Crystal record: ScBN2 (R3m)

ScBN2 was derived from AlBN2 (R3m; itself made from AlN by substitution) by replacing Al by Sc.

How was it computed?
PBE: plane-wave DFT (VASP), gave the structure
G0W0@PBE: many-body GW (VASP), at the PBE geometry
PET-MAD-S 1.6: machine-learned potential, relaxed for itself

Computing times, on virtual CPUs of a shared server
Method | k-points | One run
PBE (VASP) | 11×11×11 | not given
rSCAN (GPAW) | 11×11×11 | 5.5 min on 8 CPUs
G0W0@PBE (VASP) | 5×5×5 | not given
PET-MAD-S 1.6 | n/a | under 1 s on 1 CPU
One run is the wall time to compute the 4-atom cell from scratch, at fixed geometry with those k-points, plus any analysis of its bands, orbitals and charges, which differs between methods.

A machine-learned potential finds that this structure, once disturbed, distorts and gains at least 597 meV per atom. The G0W0@PBE k-mesh misses a band edge, which was reached by a step of 0.32 eV along the PBE bands. In PBE, the conduction edge lies off the points of symmetry and was only roughly located, which at times puts the electron mass 10% or more off.

Where are the atoms?
The crystal is trigonal (R3m). Its primitive cell in JSON:
{"lattice_angstrom": [[-3.0162, 0.0, 0.0], [1.5081, -2.6121, 0.0], [1.5081, 0.8707, 5.1416]], "species": ["B", "N", "N", "Sc"], "fractional": [[0.9874, 0.4937, 0.4811], [0.723, 0.8615, 0.5845], [0.7916, 0.3958, 0.1875], [0.9979, 0.999, 0.9969]]}

What does the calculation predict?
Band gap (eV): PBE gives 2.53, G0W0@PBE gives 3.56
Formation energy (eV/atom): PBE gives −0.646, PET-MAD-S 1.6 gives −0.810
Volume per atom (Å³): PBE gives 10.13, PET-MAD-S 1.6 gives 10.09
Mean static permittivity: PBE gives 36.2
Harmonic-mean electron mass (m_e): PBE gives 1.365
Mean electronic permittivity: PBE gives 7.70

In PBE the gap is indirect; the valence edge is mainly N p; the conduction edge is mainly Sc d. Local-orbital LDA in the program SIESTA disagrees on the formation energy, giving −1.259 eV/atom.

What is known of its stability?
At 0 K, PBE finds it unstable against strain, though PBE in the program Quantum ESPRESSO finds no imaginary vibration at the zone centre.